Relaxed structures: YCoC2

In YCoC2, every Co atom was replaced by Ni, Pd or Ir. Each began in the structure of YCoC2, and the atoms and the lattice relaxed within its symmetry.

YIrC2 (Amm2), relaxed in r2SCAN (VASP):
{"group": "Amm2", "cell": {"a": 3.597, "b": 4.62, "c": 6.554}, "sites": [["C", "4e", 0.5, 0.1476, 0.3073], ["Ir", "2b", 0.5, 0, 0.6153], ["Y", "2a", 0, 0, 0.9901]]}

YIrC2 (Amm2), held on the lattice of YCoC2, relaxed in PBE (VASP):
{"group": "Amm2", "cell": {"a": 3.581, "b": 4.506, "c": 5.978}, "sites": [["C", "4e", 0.5, 0.1506, 0.301], ["Ir", "2b", 0.5, 0, 0.6169], ["Y", "2a", 0, 0, 0.0011]]}
